Relaxed structures: W4Ag3

A uniaxial stress strained W4Ag3 along [001]. Positive strain is tensile. Indices refer to the conventional cell of the ordered crystal (Fmm2). On the cubic axes of the simpler crystal in which Ag and W aren't told apart, [001] is of the type <110>. The atoms and the rest of the lattice relaxed, so that the only stress is the imposed one.

W4Ag3 (Fmm2), -1.5% uniaxial strain along [001], relaxed in r2SCAN:
{"group": "Fmm2", "cell": {"a": 3.182, "b": 4.421, "c": 32.344}, "sites": [["Ag", "4a", 0, 0, 0.1447], ["Ag", "4a", 0, 0, 0.4267], ["Ag", "4a", 0, 0, 0.5722], ["W", "4a", 0, 0, 0.2854], ["W", "4a", 0, 0, 0.7176], ["W", "4a", 0, 0, 0.8536], ["W", "4a", 0, 0, 0.9997]]}

W4Ag3 (Fmm2), -1.5% uniaxial strain along [001], relaxed in PBE:
{"group": "Fmm2", "cell": {"a": 3.201, "b": 4.455, "c": 32.567}, "sites": [["Ag", "4a", 0, 0, 0.145], ["Ag", "4a", 0, 0, 0.4266], ["Ag", "4a", 0, 0, 0.572], ["W", "4a", 0, 0, 0.2855], ["W", "4a", 0, 0, 0.7179], ["W", "4a", 0, 0, 0.8534], ["W", "4a", 0, 0, 0.9996]]}

W4Ag3 (Fmm2), -3% uniaxial strain along [001], relaxed in r2SCAN:
{"group": "Fmm2", "cell": {"a": 3.21, "b": 4.417, "c": 31.852}, "sites": [["Ag", "4a", 0, 0, 0.1443], ["Ag", "4a", 0, 0, 0.427], ["Ag", "4a", 0, 0, 0.5723], ["W", "4a", 0, 0, 0.2854], ["W", "4a", 0, 0, 0.7171], ["W", "4a", 0, 0, 0.854], ["W", "4a", 0, 0, 0.9999]]}

W4Ag3 (Fmm2), -3% uniaxial strain along [001], relaxed in PBE:
{"group": "Fmm2", "cell": {"a": 3.23, "b": 4.448, "c": 32.071}, "sites": [["Ag", "4a", 0, 0, 0.1447], ["Ag", "4a", 0, 0, 0.4269], ["Ag", "4a", 0, 0, 0.5721], ["W", "4a", 0, 0, 0.2854], ["W", "4a", 0, 0, 0.7174], ["W", "4a", 0, 0, 0.8538], ["W", "4a", 0, 0, 0.9998]]}

W4Ag3 (Fmm2), -4.5% uniaxial strain along [001], relaxed in r2SCAN:
{"group": "Fmm2", "cell": {"a": 3.244, "b": 4.411, "c": 31.359}, "sites": [["Ag", "4a", 0, 0, 0.144], ["Ag", "4a", 0, 0, 0.4273], ["Ag", "4a", 0, 0, 0.5723], ["W", "4a", 0, 0, 0.2854], ["W", "4a", 0, 0, 0.7167], ["W", "4a", 0, 0, 0.8544], ["W", "4a", 0, 0, 0]]}

W4Ag3 (Fmm2), -4.5% uniaxial strain along [001], relaxed in PBE:
{"group": "Fmm2", "cell": {"a": 3.264, "b": 4.442, "c": 31.575}, "sites": [["Ag", "4a", 0, 0, 0.1443], ["Ag", "4a", 0, 0, 0.4272], ["Ag", "4a", 0, 0, 0.5721], ["W", "4a", 0, 0, 0.2854], ["W", "4a", 0, 0, 0.7169], ["W", "4a", 0, 0, 0.8541], ["W", "4a", 0, 0, 0.9999]]}

W4Ag3 (Fmm2), -4.5% uniaxial strain along [001], other dimensions held, relaxed in r2SCAN:
{"group": "Fmm2", "cell": {"a": 3.157, "b": 4.425, "c": 31.359}, "sites": [["Ag", "4a", 0, 0, 0.1439], ["Ag", "4a", 0, 0, 0.4273], ["Ag", "4a", 0, 0, 0.5725], ["W", "4a", 0, 0, 0.0001], ["W", "4a", 0, 0, 0.2853], ["W", "4a", 0, 0, 0.7166], ["W", "4a", 0, 0, 0.8543]]}

W4Ag3 (Fmm2), -4.5% uniaxial strain along [001], other dimensions held, relaxed in PBE:
{"group": "Fmm2", "cell": {"a": 3.174, "b": 4.46, "c": 31.575}, "sites": [["Ag", "4a", 0, 0, 0.1442], ["Ag", "4a", 0, 0, 0.4272], ["Ag", "4a", 0, 0, 0.5723], ["W", "4a", 0, 0, 0.0001], ["W", "4a", 0, 0, 0.2853], ["W", "4a", 0, 0, 0.7168], ["W", "4a", 0, 0, 0.8541]]}
